Relaxed structures: PbSe

The crystal structure of PbSe was changed from rocksalt to Cmcm or wurtzite. The composition was held, and the atoms and the lattice relaxed within each structure's symmetry.

PbSe (P63/mmc), unstable to distortion according to a learned potential, relaxed in rev-vdW-DF2 (VASP):
{"group": "P6_3/mmc", "cell": {"a": 5.165, "c": 6.225}, "sites": [["Pb", "2d", "1/3", "2/3", 0.75], ["Se", "2c", "1/3", "2/3", 0.25]]}
